Relaxed structures: Ba2Pd4AuSn3

In Ba2Pd4AuSn3, one Sn atom in 9 (5-fold site) was replaced by Al, Ga or Sb. All runs used one cell of 30 atoms, in which the atoms and the lattice relaxed.

Ba2Pd4AuSn3 (C222), relaxed in PBEsol:
{"group": "C222", "cell": {"a": 6.571, "b": 6.577, "c": 10.78}, "sites": [["Au", "2c", 0, 0.5, 0.5], ["Ba", "4k", 0.25, 0.25, 0.2558], ["Pd", "2a", 0, 0, 0], ["Pd", "2b", 0, 0.5, 0], ["Pd", "4k", 0.25, 0.25, 0.6334], ["Sn", "2d", 0, 0, 0.5], ["Sn", "4k", 0.25, 0.25, 0.8803]]}

Al substituting for Sn (5-fold site) in Ba2Pd4AuSn3 (C222), 1 in 9, relaxed in PBEsol:
30
Lattice="4.7017 4.7038 0 -9.3291 4.6295 0 0 0 10.5314" pbc="T T T"
Pd -4.652 4.654 0.003
Pd -2.301 7.006 0.003
Sn 2.363 4.691 1.146
Sn -6.995 4.641 1.238
Sn -2.309 4.667 1.238
Ba -4.646 2.306 2.674
Ba 0.012 2.34 2.691
Ba -4.658 7.002 2.674
Pd 2.363 4.691 3.817
Pd -6.995 4.645 3.886
Pd -2.31 4.664 3.886
Au -2.337 2.307 5.279
Au 2.362 2.372 5.279
Sn -4.652 4.654 5.28
Sn 0.036 4.698 5.288
Au -2.301 7.006 5.29
Sn -4.638 9.314 5.288
Pd -4.666 2.323 6.727
Pd 0.012 2.34 6.692
Pd -4.639 6.986 6.727
Ba -6.976 4.619 7.876
Ba -2.328 4.689 7.876
Ba 2.363 4.691 7.854
Al 0.012 2.34 9.155
Sn 0.119 6.942 9.395
Sn -4.721 7.071 9.395
Pd 0.023 0.217 10.46
Pd 2.127 2.326 10.463
Pd -2.102 2.353 10.463
Pd 0.002 4.462 10.46

Al substituting for Sn (5-fold site) in Ba2Pd4AuSn3 (C222), 1 in 9, relaxed in r2SCAN:
30
Lattice="4.7729 4.7733 0 -9.4726 4.7002 0 0 0 10.5609" pbc="T T T"
Pd -4.724 4.725 0.003
Pd -2.338 7.111 0
Sn 2.399 4.761 1.129
Sn -7.101 4.71 1.214
Sn -2.347 4.739 1.214
Ba 0.012 2.374 2.68
Ba -4.733 7.112 2.688
Ba 0.057 7.11 2.688
Pd 2.399 4.761 3.835
Pd -7.101 4.715 3.894
Pd -2.348 4.734 3.894
Au -2.346 2.346 5.292
Au 2.371 2.403 5.292
Sn -4.724 4.725 5.292
Sn 0.033 4.746 5.303
Sn 4.764 4.776 5.303
Au -2.338 7.111 5.302
Pd -4.727 2.348 6.723
Pd -4.721 7.101 6.723
Pd 0.012 2.374 6.759
Ba -7.084 4.692 7.894
Ba -2.364 4.757 7.894
Ba 2.399 4.761 7.877
Al 0.012 2.374 9.241
Sn 0.111 7.054 9.43
Sn -4.787 7.169 9.43
Pd 0.022 0.211 10.495
Pd -2.144 2.388 10.494
Pd 2.168 2.361 10.494
Pd 0.003 4.538 10.495

Ga substituting for Sn (5-fold site) in Ba2Pd4AuSn3 (C222), 1 in 9, relaxed in PBEsol:
30
Lattice="4.6808 4.6819 0 -9.3121 4.6324 0 0 0 10.5819" pbc="T T T"
Pd -4.648 4.649 0.01
Pd -2.307 6.99 0.013
Sn -2.301 4.647 1.244
Sn -6.995 4.651 1.244
Sn 2.349 4.674 1.166
Ba -4.646 2.318 2.678
Ba 0.008 2.333 2.738
Ba -4.65 6.98 2.678
Pd 2.349 4.674 3.836
Pd -6.98 4.639 3.895
Pd -2.316 4.659 3.895
Au -2.381 2.308 5.301
Sn -4.648 4.649 5.315
Sn 0.022 4.721 5.306
Au -6.914 6.99 5.301
Au -2.307 6.99 5.322
Sn -4.637 9.259 5.306
Pd 0.008 2.333 6.637
Pd -4.674 2.335 6.799
Pd -4.622 6.963 6.799
Ba -6.977 4.633 7.923
Ba -2.319 4.665 7.923
Ba 2.349 4.674 7.889
Ga 0.008 2.333 9.126
Sn 0.111 6.916 9.462
Sn -4.725 7.064 9.462
Pd 0.015 0.226 10.508
Pd -2.089 2.341 10.513
Pd 2.106 2.324 10.513
Pd 0.002 4.439 10.508

Ga substituting for Sn (5-fold site) in Ba2Pd4AuSn3 (C222), 1 in 9, relaxed in r2SCAN:
30
Lattice="4.7569 4.7558 0 -9.4596 4.7016 0 0 0 10.6009" pbc="T T T"
Pd -4.721 4.72 0.009
Pd -2.342 7.098 0.009
Sn 2.387 4.747 1.144
Sn -7.101 4.718 1.22
Sn -2.341 4.722 1.22
Ba -4.716 2.347 2.689
Ba 0.009 2.369 2.719
Ba -4.725 7.092 2.689
Pd 2.387 4.747 3.848
Pd -7.09 4.709 3.903
Pd -2.352 4.73 3.903
Au -2.393 2.345 5.31
Sn -4.721 4.72 5.321
Sn 0.024 4.769 5.316
Au -7.048 7.095 5.31
Au -2.342 7.098 5.329
Sn -4.708 9.426 5.316
Pd 0.009 2.369 6.694
Pd -4.738 2.359 6.787
Pd -4.704 7.08 6.787
Ba -7.088 4.705 7.932
Ba -2.354 4.735 7.932
Ba 2.387 4.747 7.907
Ga 0.009 2.369 9.209
Sn 0.104 7.033 9.484
Sn -4.789 7.162 9.484
Pd 0.016 0.214 10.534
Pd -2.138 2.378 10.535
Pd 2.157 2.36 10.535
Pd 0.002 4.524 10.534

Sb substituting for Sn (5-fold site) in Ba2Pd4AuSn3 (C222), 1 in 9, relaxed in PBEsol:
30
Lattice="4.5588 4.5655 0 -9.2872 4.735 0 0 0 10.881" pbc="T T T"
Pd -4.672 4.679 0.003
Pd -2.392 6.961 0.013
Sn -2.29 4.572 1.206
Sn -7.054 4.785 1.206
Sn 2.251 4.594 1.509
Ba -4.666 2.393 2.711
Ba -4.677 6.964 2.711
Ba -0.028 2.311 2.937
Pd -6.918 4.647 3.862
Pd -2.425 4.71 3.862
Pd 2.251 4.594 4.194
Au -2.476 2.464 5.434
Sn -4.672 4.679 5.45
Sn -0.191 4.767 5.44
Au -6.868 6.893 5.434
Sn -4.594 9.155 5.44
Au -2.392 6.961 5.452
Pd -0.028 2.311 6.654
Pd -4.696 2.423 7.043
Pd -4.648 6.934 7.043
Ba 2.251 4.594 7.966
Ba -6.956 4.679 8.17
Ba -2.388 4.678 8.17
Sb -0.028 2.311 9.321
Sn -0.009 6.859 9.702
Sn -4.776 7.064 9.702
Pd -0.125 0.147 10.865
Pd -2.185 2.212 10.868
Pd 2.129 2.41 10.868
Pd 0.068 4.475 10.865

Sb substituting for Sn (5-fold site) in Ba2Pd4AuSn3 (C222), 1 in 9, relaxed in r2SCAN:
30
Lattice="4.6401 4.6461 0 -9.4165 4.7823 0 0 0 10.9176" pbc="T T T"
Pd -4.731 4.737 0.006
Pd -2.411 7.06 0.016
Sn -2.322 4.642 1.205
Sn -7.14 4.831 1.205
Sn 2.297 4.669 1.466
Ba -4.726 2.413 2.725
Ba -4.736 7.061 2.725
Ba -0.023 2.346 2.925
Pd -7.018 4.705 3.895
Pd -2.444 4.769 3.895
Pd 2.297 4.669 4.187
Au -2.503 2.479 5.452
Sn -4.731 4.737 5.47
Sn -0.168 4.832 5.455
Au -6.958 6.995 5.452
Au -2.411 7.06 5.472
Sn -4.654 9.287 5.455
Pd -0.023 2.346 6.67
Pd -4.758 2.442 7.056
Pd -4.704 7.032 7.056
Ba 2.297 4.669 8.014
Ba -7.056 4.737 8.191
Ba -2.405 4.736 8.191
Sb -0.023 2.346 9.381
Sn 0.002 6.969 9.749
Sn -4.824 7.151 9.749
Pd -0.11 0.135 10.903
Pd -2.224 2.254 10.905
Pd 2.178 2.437 10.905
Pd 0.064 4.556 10.903
